Computed properties of V2Sn3Se10 (P-3m1)

The starting structure is that of SnSe2 (P-3m1), with 2/5 of the Sn replaced by V in one ordered arrangement.

rVV10: plane-wave DFT, gave the structure
HSE06+D3(BJ): hybrid DFT, relaxed for itself

Computing times, on virtual CPUs of a shared AMD EPYC server
Method | k-points | One run
rVV10 | 10×10×1 | 74 s on 2 CPUs
r2SCAN+D3(BJ) | 10×10×1 | 58 s on 2 CPUs
HSE12s | 6×6×1 | 80 s on 8 CPUs
HSE06+D3(BJ) | 10×10×1 | 89 s on 16 CPUs
PBEsol+DMFT (w2dynamics) | 10×10×1 | not given
One run is the wall time to compute the 15-atom cell from scratch, at fixed geometry with those k-points, plus any analysis of its bands, orbitals and charges, which differs between methods. DMFT's k-points and times are for primitive cells, which can have fewer atoms, and one run covers its bands and all the iterations of its loop.

A machine-learned potential finds that this structure, once disturbed, distorts and gains at least 10 meV per atom. HSE06+D3(BJ): In tests on layered crystals, this functional made a layer's own lattice about 1% too small, and put the layers about 3% too close. HSE06+D3(BJ) tends to make a metal's bands too wide and its moments too large, so a GGA is often nearer to measurement. The density of states is a broadened average over interpolated bands, and can be 20% or more from the value at the Fermi level itself. Bulk V2Sn3Se10 was computed with parallel spins. At its relaxed geometry under rVV10, one antiparallel start ends within 15 meV per magnetic atom, so the true order is left open. The geometry comes from the rVV10 functional, which tends to make lattice constants too large, by up to about 3%.

The crystal is trigonal, P-3m1 (No. 164), with a = 3.793 Å, c = 29.681 Å. Its sites are V 2c (0, 0, 0.1973); Se 2d (1/3, 2/3, 0.2442), 2d (2/3, 1/3, 0.3386), 2d (1/3, 2/3, 0.0558), 2d (2/3, 1/3, 0.1502), 2d (1/3, 2/3, 0.4502); Sn 2c (0, 0, 0.3944), 1a (0, 0, 0).

At 0 K, rVV10 finds it unstable, with imaginary vibration at the zone centre (down to 61i cm⁻¹).

Property | Method and value
Formation energy (eV/atom) | rVV10 gives −0.373, HSE06+D3(BJ) gives −0.542
Spin moment per atom (μB) | rVV10 gives 0.15, HSE06+D3(BJ) gives 0.13
Volume per atom (Å³) | rVV10 gives 24.66, HSE06+D3(BJ) gives 22.64
Density of states within 0.4 eV of E_F (states/eV per atom) | rVV10 gives 0.50, HSE06+D3(BJ) gives 0.15

It has no band gap in rVV10, and the states at the Fermi level are mainly V d and Se p. It has none in HSE06+D3(BJ) either. Dynamical mean-field theory (PBEsol+DMFT in w2dynamics; U = 4.9 eV and J = 0.64 eV on V d; a static U of 3 eV on Se p) describes the paramagnet at 600 K. Such results depend on U and J, and some true Mott insulators stay metals. The paramagnet is a metal whose quasiparticles are damped, so its mass enhancement is rough. It has a mass enhancement of 2.3 and unscreened d moments of up to 1.4 μB.